Relaxed structures: Nb3AsP2

Films of Nb3AsP2 with (010) faces were cut to different thicknesses. Each has the bulk's composition, and bare surfaces. Indices refer to the conventional cell of the ordered crystal (Imm2). On the tetragonal axes of the simpler crystal in which P and As aren't told apart, (010) is of the type {100}. The in-plane lattice was held at the bulk's, and all atoms relaxed.

Nb3AsP2 (Imm2), relaxed in PBE (Quantum ESPRESSO):
{"group": "Imm2", "cell": {"a": 3.401, "b": 10.128, "c": 11.545}, "sites": [["As", "4d", 0, 0.3321, 0.0825], ["Nb", "2a", 0, 0, 0.4947], ["Nb", "2b", 0, 0.5, 0.7498], ["Nb", "4d", 0, 0.1666, 0.7549], ["Nb", "4d", 0, 0.3387, 0.4981], ["P", "2a", 0, 0, 0.0829], ["P", "2b", 0, 0.5, 0.332], ["P", "4d", 0, 0.1671, 0.3326]]}

The (010) surface of Nb3AsP2 (Imm2), 5.1 Å film, relaxed in PBE (Quantum ESPRESSO):
12
Lattice="11.5451 0 0 0 3.4011 0 0 0 16.4016" pbc="T T F"
As 10.456 0 6.39
Nb 6.017 0 6.63
Nb 8.481 1.701 6.572
P 1.881 1.701 6.65
Nb 2.905 0 8.201
P 7.817 0 8.201
P 4.962 1.701 8.201
Nb 11.509 1.701 8.201
Nb 6.017 0 9.771
P 1.881 1.701 9.751
Nb 8.481 1.701 9.83
As 10.456 0 10.011

The (010) surface of Nb3AsP2 (Imm2), 10.1 Å film, relaxed in PBE (Quantum ESPRESSO):
24
Lattice="11.5451 0 0 0 3.4011 0 0 0 21.4659" pbc="T T F"
As 10.395 0 6.3
P 1.962 1.701 6.516
Nb 5.978 0 6.743
Nb 8.45 1.701 6.708
Nb 0.031 1.701 7.978
Nb 2.908 0 8.116
P 4.902 1.701 8.237
P 7.75 0 8.364
As 10.62 0 9.786
P 1.908 1.701 9.775
Nb 5.801 0 9.939
Nb 8.615 1.701 10.019
Nb 2.842 0 11.446
Nb 0.028 1.701 11.527
P 7.68 0 11.691
As 4.847 1.701 11.679
P 1.977 1.701 13.102
P 10.675 0 13.229
Nb 8.68 1.701 13.35
Nb 5.804 0 13.488
Nb 0.206 1.701 14.723
Nb 2.678 0 14.758
P 7.734 0 14.95
As 4.623 1.701 15.166

The (010) surface of Nb3AsP2 (Imm2), 15.2 Å film, relaxed in PBE (Quantum ESPRESSO):
36
Lattice="11.5451 0 0 0 3.4011 0 0 0 26.5301" pbc="T T F"
As 10.429 0 6.328
P 1.972 1.701 6.578
Nb 6.009 0 6.673
Nb 8.471 1.701 6.658
Nb 0.039 1.701 8.032
Nb 2.895 0 8.192
P 4.899 1.701 8.174
P 7.76 0 8.312
As 10.632 0 9.837
Nb 5.799 0 9.861
P 1.892 1.701 9.857
Nb 8.634 1.701 9.953
Nb 2.796 0 11.559
P 7.699 0 11.6
Nb 0.007 1.701 11.611
As 4.79 1.701 11.567
Nb 5.808 0 13.265
P 10.583 0 13.265
P 1.914 1.701 13.265
Nb 8.665 1.701 13.265
P 7.699 0 14.93
Nb 0.007 1.701 14.919
Nb 2.796 0 14.971
As 4.79 1.701 14.963
Nb 8.634 1.701 16.577
Nb 5.799 0 16.669
As 10.632 0 16.693
P 1.892 1.701 16.674
P 7.76 0 18.218
Nb 2.895 0 18.338
P 4.899 1.701 18.356
Nb 0.039 1.701 18.498
Nb 6.009 0 19.857
Nb 8.471 1.701 19.872
P 1.972 1.701 19.952
As 10.429 0 20.202
